Relaxed structures: Pt2S2SeTe

One point defect at a time was put into Pt2S2SeTe: S vacancy (site 4 of 4); Se vacancy (site 1 of 2); H interstitial. The perfect cell has 36 atoms. Its lattice was held, and the atoms relaxed.

A neutral S vacancy (site 4 of 4) in Pt2S2SeTe (P3m1), 36-atom cell, relaxed in r2SCAN+D3(BJ):
{"group": "P31m", "cell": {"a": 6.423, "c": 20.989}, "sites": [["Pt", "3c", 0, 0.6556, 0.2143], ["Pt", "3c", 0, 0.6663, 0.9943], ["Pt", "3c", 0, 0.6665, 0.5294], ["Pt", "3c", 0, 0.6666, 0.7608], ["S", "1a", 0, 0, 0.9407], ["S", "2b", "1/3", "2/3", 0.1588], ["S", "2b", "1/3", "2/3", 0.94], ["S", "3c", 0, 0.3305, 0.0491], ["S", "3c", 0, 0.3326, 0.5867], ["Se", "1a", 0, 0, 0.6991], ["Se", "2b", "1/3", "2/3", 0.6989], ["Se", "3c", 0, 0.3332, 0.8228], ["Te", "1a", 0, 0, 0.4585], ["Te", "2b", "1/3", "2/3", 0.4576], ["Te", "3c", 0, 0.302, 0.2862]]}

A neutral S vacancy (site 4 of 4) in Pt2S2SeTe (P3m1), 36-atom cell, relaxed in rVV10:
{"group": "P31m", "cell": {"a": 6.561, "c": 21.031}, "sites": [["Pt", "3c", 0, 0.6561, 0.2164], ["Pt", "3c", 0, 0.6663, 0.5269], ["Pt", "3c", 0, 0.6664, 0.9949], ["Pt", "3c", 0, 0.6666, 0.7607], ["S", "1a", 0, 0, 0.9405], ["S", "2b", "1/3", "2/3", 0.1599], ["S", "2b", "1/3", "2/3", 0.9397], ["S", "3c", 0, 0.3309, 0.0507], ["S", "3c", 0, 0.3322, 0.5853], ["Se", "1a", 0, 0, 0.6977], ["Se", "2b", "1/3", "2/3", 0.6975], ["Se", "3c", 0, 0.3332, 0.824], ["Te", "1a", 0, 0, 0.4548], ["Te", "2b", "1/3", "2/3", 0.4539], ["Te", "3c", 0, 0.3041, 0.2893]]}

A neutral Se vacancy (site 1 of 2) in Pt2S2SeTe (P3m1), 36-atom cell, relaxed in r2SCAN+D3(BJ):
{"group": "P31m", "cell": {"a": 6.423, "c": 20.989}, "sites": [["Pt", "3c", 0, 0.3291, 0.7598], ["Pt", "3c", 0, 0.3334, 0.2162], ["Pt", "3c", 0, 0.3339, 0.9933], ["Pt", "3c", 0, 0.335, 0.5297], ["S", "1a", 0, 0, 0.047], ["S", "1a", 0, 0, 0.5894], ["S", "2b", "1/3", "2/3", 0.0477], ["S", "2b", "1/3", "2/3", 0.5867], ["S", "3c", 0, 0.6667, 0.1586], ["S", "3c", 0, 0.6684, 0.9384], ["Se", "2b", "1/3", "2/3", 0.8219], ["Se", "3c", 0, 0.6746, 0.7009], ["Te", "1a", 0, 0, 0.2872], ["Te", "2b", "1/3", "2/3", 0.2873], ["Te", "3c", 0, 0.669, 0.4583]]}

A neutral Se vacancy (site 1 of 2) in Pt2S2SeTe (P3m1), 36-atom cell, relaxed in rVV10:
{"group": "P31m", "cell": {"a": 6.561, "c": 21.031}, "sites": [["Pt", "3c", 0, 0.3291, 0.76], ["Pt", "3c", 0, 0.3335, 0.2182], ["Pt", "3c", 0, 0.3339, 0.9939], ["Pt", "3c", 0, 0.3355, 0.527], ["S", "1a", 0, 0, 0.0485], ["S", "1a", 0, 0, 0.5881], ["S", "2b", "1/3", "2/3", 0.0493], ["S", "2b", "1/3", "2/3", 0.5851], ["S", "3c", 0, 0.6667, 0.1597], ["S", "3c", 0, 0.6678, 0.9381], ["Se", "2b", "1/3", "2/3", 0.8231], ["Se", "3c", 0, 0.6764, 0.6996], ["Te", "1a", 0, 0, 0.2905], ["Te", "2b", "1/3", "2/3", 0.2906], ["Te", "3c", 0, 0.6695, 0.4544]]}

A neutral H interstitial in Pt2S2SeTe (P3m1), 36-atom cell, relaxed in r2SCAN+D3(BJ):
37
Lattice="-5.5628 3.2117 0 -5.5628 -3.2117 0 0 0 20.9886" pbc="T T T"
Pt -5.456 -1.13 0.18
Pt -7.312 2.079 0.18
Pt -3.6 2.079 0.202
S -9.171 1.016 1.323
S -5.465 1.011 1.323
S -1.734 1.001 1.331
Se -7.352 -0.039 3.753
Se -3.642 -0.036 3.753
Se -5.496 3.173 3.753
Pt -5.498 -1.108 5.053
Pt -7.353 2.104 5.053
Pt -3.644 2.104 5.056
Se -9.209 1.035 6.351
Se -5.5 1.034 6.351
Se -1.789 1.033 6.352
S -7.394 -0.017 8.688
S -3.682 -0.012 8.688
S -5.546 3.202 8.683
Pt -5.539 -1.084 9.891
Pt -7.394 2.127 9.891
Pt -3.692 2.132 9.887
Te -9.247 1.058 11.392
Te -5.54 1.055 11.392
Te -1.839 1.062 11.38
Te -0.305 0.176 14.67
Te -7.555 0.026 14.902
Te -3.8 0.106 14.902
Pt -3.978 2.297 16.28
Pt -5.636 -1.019 16.37
Pt -1.935 -1.032 16.37
S -3.791 -2.09 17.55
S -5.648 1.116 17.55
H -2.762 1.594 17.532
S -1.556 0.898 17.814
S -7.322 -0.061 20.026
S -3.608 -0.051 20.026
S -5.435 3.138 20.04

A neutral H interstitial in Pt2S2SeTe (P3m1), 36-atom cell, relaxed in rVV10:
37
Lattice="-5.6818 3.2804 0 -5.6818 -3.2804 0 0 0 21.0312" pbc="T T T"
Pt -5.569 -1.156 0.162
Pt -7.465 2.12 0.162
Pt -3.673 2.121 0.182
S -9.364 1.035 1.327
S -5.578 1.031 1.327
S -1.768 1.021 1.335
Se -7.518 -0.035 3.737
Se -3.728 -0.032 3.737
Se -5.623 3.246 3.736
Pt -5.624 -1.126 5.063
Pt -7.519 2.153 5.063
Pt -3.732 2.154 5.067
Se -9.415 1.062 6.392
Se -5.627 1.062 6.392
Se -1.836 1.06 6.394
S -7.574 -0.006 8.746
S -3.782 0.002 8.746
S -0.007 0.004 8.737
Pt -5.678 -1.094 9.971
Pt -7.573 2.184 9.971
Pt -3.796 2.192 9.967
Te -9.466 1.094 11.5
Te -5.681 1.09 11.5
Te -1.9 1.097 11.487
Te -0.284 0.164 14.624
Te -7.698 0.012 14.872
Te -3.859 0.1 14.872
Pt -4.044 2.335 16.275
Pt -5.732 -1.054 16.361
Pt -1.954 -1.07 16.361
H -2.779 1.604 17.545
S -3.851 -2.148 17.566
S -5.747 1.129 17.566
S -1.569 0.906 17.832
S -7.474 -0.064 20.029
S -3.682 -0.056 20.029
S -5.546 3.202 20.045
